Orthorhombic TiMo4 from first principles

The starting structure is that of Mo (Im-3m), with 1/5 of the Mo replaced by Ti in one ordered arrangement.

How was it computed?
VASP relaxed the cell in PBE, with PBE PAW potentials (Ti_sv, Mo_sv), a 450 eV cutoff, Gaussian smearing of 0.1 eV. A copy was also relaxed with the machine-learned potential PET-OMAD-S.

Computing times, on virtual CPUs of a shared server
Method | k-points | One run
PBE (VASP) | 13×13×13 | 3.6 min on 2 CPUs
PET-OMAD-S | n/a | under 1 s on 1 CPU
One run is the wall time to compute the 5-atom cell from scratch, at fixed geometry with those k-points, plus any analysis of its bands, orbitals and charges, which differs between methods.

The density of states is a broadened average over interpolated bands, and can be 20% or more from the value at the Fermi level itself.

Where are the atoms?
{"space_group": "Fmmm (No. 69)", "abc_angstrom": [3.157, 4.515, 22.259], "angles": [90, 90, 90], "sites": [["Ti", "4a", 0, 0, 0], ["Mo", "8i", 0, 0, 0.3992], ["Mo", "8i", 0, 0, 0.2001]]}

What does the calculation predict?
Method | Formation energy (eV/atom) | Volume per atom (Å³) | Bulk modulus (GPa) | Density of states at E_F (states/eV per atom)
PBE | −0.053 | 15.86 | n/a | 0.82
PET-OMAD-S | −0.048 | 15.35 | 218 | n/a

It has no band gap in PBE, and the states at the Fermi level are mainly Mo d and Ti d.

What is known of its stability?
At 0 K, PET-OMAD-S finds no imaginary vibration in a supercell of 80 atoms.